Relaxed structures: TaTi2C2Si

One point defect at a time was put into TaTi2C2Si: Si-on-C antisite (next to 3 Ta and 3 Ti); B interstitial. The perfect cell has 48 atoms. Its lattice was held, and the atoms relaxed.

A neutral Si-on-C antisite (next to 3 Ta and 3 Ti) in TaTi2C2Si (P-3m1), 48-atom cell, relaxed in r2SCAN:
{"group": "P3m1", "cell": {"a": 6.164, "c": 17.806}, "sites": [["C", "1a", 0, 0, 0.0707], ["C", "1b", "1/3", "2/3", 0.5765], ["C", "1b", "1/3", "2/3", 0.9279], ["C", "3d", 0.3336, 0.1668, 0.9282], ["C", "3d", 0.3358, 0.1679, 0.5736], ["C", "3d", 0.5005, 0.0009, 0.4286], ["C", "3d", 0.5006, 0.0012, 0.0701], ["Si", "1a", 0, 0, 0.4305], ["Si", "1c", "2/3", "1/3", 0.2411], ["Si", "1c", "2/3", "1/3", 0.7562], ["Si", "3d", 0.1638, 0.3277, 0.7556], ["Si", "3d", 0.1741, 0.3483, 0.2432], ["Ta", "1a", 0, 0, 0.6414], ["Ta", "1b", "1/3", "2/3", 0.362], ["Ta", "3d", 0.3515, 0.1757, 0.3522], ["Ta", "3d", 0.5014, 0.0028, 0.6437], ["Ti", "1a", 0, 0, 0.8667], ["Ti", "1b", "1/3", "2/3", 0.1304], ["Ti", "1c", "2/3", "1/3", 0.4998], ["Ti", "1c", "2/3", "1/3", 0.9991], ["Ti", "3d", 0.1665, 0.333, 0.9991], ["Ti", "3d", 0.176, 0.352, 0.5064], ["Ti", "3d", 0.3329, 0.1665, 0.1327], ["Ti", "3d", 0.5, 0.0001, 0.8659]]}

A neutral Si-on-C antisite (next to 3 Ta and 3 Ti) in TaTi2C2Si (P-3m1), 48-atom cell, relaxed in PBEsol:
{"group": "P3m1", "cell": {"a": 6.119, "c": 17.736}, "sites": [["C", "1b", "1/3", "2/3", 0.07], ["C", "1c", "2/3", "1/3", 0.5765], ["C", "1c", "2/3", "1/3", 0.9283], ["C", "3d", 0.1655, 0.3311, 0.573], ["C", "3d", 0.1665, 0.333, 0.9286], ["C", "3d", 0.3323, 0.1662, 0.0697], ["C", "3d", 0.3323, 0.1662, 0.4289], ["Si", "1a", 0, 0, 0.2404], ["Si", "1a", 0, 0, 0.7568], ["Si", "1b", "1/3", "2/3", 0.4316], ["Si", "3d", 0.0052, 0.5026, 0.7561], ["Si", "3d", 0.5058, 0.0117, 0.2427], ["Ta", "1b", "1/3", "2/3", 0.6411], ["Ta", "1c", "2/3", "1/3", 0.3618], ["Ta", "3d", 0.1576, 0.3151, 0.3525], ["Ta", "3d", 0.3303, 0.1652, 0.6435], ["Ti", "1a", 0, 0, 0.4999], ["Ti", "1a", 0, 0, 0.9991], ["Ti", "1b", "1/3", "2/3", 0.8672], ["Ti", "1c", "2/3", "1/3", 0.1302], ["Ti", "3d", 0.0002, 0.5001, 0.9991], ["Ti", "3d", 0.167, 0.334, 0.132], ["Ti", "3d", 0.3334, 0.1667, 0.8664], ["Ti", "3d", 0.51, 0.0201, 0.5066]]}

A neutral B interstitial in TaTi2C2Si (P-3m1), 48-atom cell, relaxed in r2SCAN:
{"group": "P3m1", "cell": {"a": 6.164, "c": 17.806}, "sites": [["B", "1a", 0, 0, 0.7469], ["C", "1a", 0, 0, 0.5711], ["C", "1a", 0, 0, 0.9264], ["C", "1c", "2/3", "1/3", 0.0698], ["C", "1c", "2/3", "1/3", 0.4288], ["C", "3d", 0.0034, 0.5017, 0.9261], ["C", "3d", 0.0051, 0.5026, 0.5716], ["C", "3d", 0.1664, 0.3328, 0.4287], ["C", "3d", 0.1666, 0.3332, 0.0695], ["Si", "1b", "1/3", "2/3", 0.2448], ["Si", "1b", "1/3", "2/3", 0.7531], ["Si", "3d", 0.3335, 0.1667, 0.245], ["Si", "3d", 0.3739, 0.1869, 0.753], ["Ta", "1a", 0, 0, 0.3594], ["Ta", "1c", "2/3", "1/3", 0.6357], ["Ta", "3d", 0.0001, 0.5001, 0.3598], ["Ta", "3d", 0.1645, 0.329, 0.6433], ["Ti", "1a", 0, 0, 0.1325], ["Ti", "1b", "1/3", "2/3", 0.5002], ["Ti", "1b", "1/3", "2/3", 0.9968], ["Ti", "1c", "2/3", "1/3", 0.8677], ["Ti", "3d", 0.0003, 0.5001, 0.1324], ["Ti", "3d", 0.1644, 0.3288, 0.8607], ["Ti", "3d", 0.3319, 0.166, 0.5001], ["Ti", "3d", 0.3324, 0.1662, 0.9977]]}

A neutral B interstitial in TaTi2C2Si (P-3m1), 48-atom cell, relaxed in PBEsol:
{"group": "P3m1", "cell": {"a": 6.119, "c": 17.736}, "sites": [["B", "1a", 0, 0, 0.7471], ["C", "1a", 0, 0, 0.5708], ["C", "1a", 0, 0, 0.9267], ["C", "1c", "2/3", "1/3", 0.0693], ["C", "1c", "2/3", "1/3", 0.4292], ["C", "3d", 0.0036, 0.5018, 0.9264], ["C", "3d", 0.0054, 0.5027, 0.5711], ["C", "3d", 0.1664, 0.3328, 0.4293], ["C", "3d", 0.1667, 0.3333, 0.0691], ["Si", "1b", "1/3", "2/3", 0.2443], ["Si", "1b", "1/3", "2/3", 0.7536], ["Si", "3d", 0.3334, 0.1667, 0.2444], ["Si", "3d", 0.3755, 0.1877, 0.7536], ["Ta", "1a", 0, 0, 0.3599], ["Ta", "1c", "2/3", "1/3", 0.6352], ["Ta", "3d", 0.0002, 0.5001, 0.3601], ["Ta", "3d", 0.1647, 0.3294, 0.6429], ["Ti", "1a", 0, 0, 0.1319], ["Ti", "1b", "1/3", "2/3", 0.5], ["Ti", "1b", "1/3", "2/3", 0.9969], ["Ti", "1c", "2/3", "1/3", 0.8684], ["Ti", "3d", 0.0002, 0.5001, 0.1318], ["Ti", "3d", 0.1643, 0.3286, 0.8612], ["Ti", "3d", 0.3321, 0.166, 0.5002], ["Ti", "3d", 0.3325, 0.1662, 0.9977]]}
